Relaxed structures: Pb2SnNb3O9

Shear strain was applied to Pb2SnNb3O9 between [001] and [100]. The strain is the decrease of the right angle between them, in hundredths of a radian. Only the atoms relaxed in the strained cells.

Pb2SnNb3O9 (P4/mmm), +1.5% shear strain between [001] and [100], relaxed in PBEsol (VASP):
{"group": "P2/m", "cell": {"a": 4.032, "b": 4.032, "c": 12.091, "beta": 90.86}, "sites": [["Nb", "1h", 0.5, 0.5, 0.5], ["Nb", "2n", 0.4951, 0.5, 0.1659], ["O", "1e", 0.5, 0.5, 0], ["O", "1f", 0, 0.5, 0.5], ["O", "1g", 0.5, 0, 0.5], ["O", "2m", 0.4943, 0, 0.1666], ["O", "2n", 0.0054, 0.5, 0.8332], ["O", "2n", 0.4953, 0.5, 0.3334], ["Pb", "2m", 0.0014, 0, 0.668], ["Sn", "1a", 0, 0, 0]]}

Pb2SnNb3O9 (P4/mmm), +3% shear strain between [001] and [100], relaxed in PBEsol (VASP):
{"group": "P2/m", "cell": {"a": 4.032, "b": 4.032, "c": 12.092, "beta": 91.72}, "sites": [["Nb", "1h", 0.5, 0.5, 0.5], ["Nb", "2n", 0.4906, 0.5, 0.1658], ["O", "1e", 0.5, 0.5, 0], ["O", "1f", 0, 0.5, 0.5], ["O", "1g", 0.5, 0, 0.5], ["O", "2m", 0.4891, 0, "1/6"], ["O", "2n", 0.0102, 0.5, 0.8325], ["O", "2n", 0.4915, 0.5, 0.3334], ["Pb", "2m", 0.0028, 0, 0.6683], ["Sn", "1a", 0, 0, 0]]}

Pb2SnNb3O9 (P4/mmm), +4.5% shear strain between [001] and [100], relaxed in PBEsol (VASP):
{"group": "P2/m", "cell": {"a": 4.033, "b": 4.032, "c": 12.093, "beta": 92.58}, "sites": [["Nb", "1h", 0.5, 0.5, 0.5], ["Nb", "2n", 0.4871, 0.5, 0.1657], ["O", "1e", 0.5, 0.5, 0], ["O", "1f", 0, 0.5, 0.5], ["O", "1g", 0.5, 0, 0.5], ["O", "2m", 0.4852, 0, 0.1668], ["O", "2n", 0.0137, 0.5, 0.8318], ["O", "2n", 0.4896, 0.5, 0.3335], ["Pb", "2m", 0.0046, 0, 0.6686], ["Sn", "1a", 0, 0, 0]]}
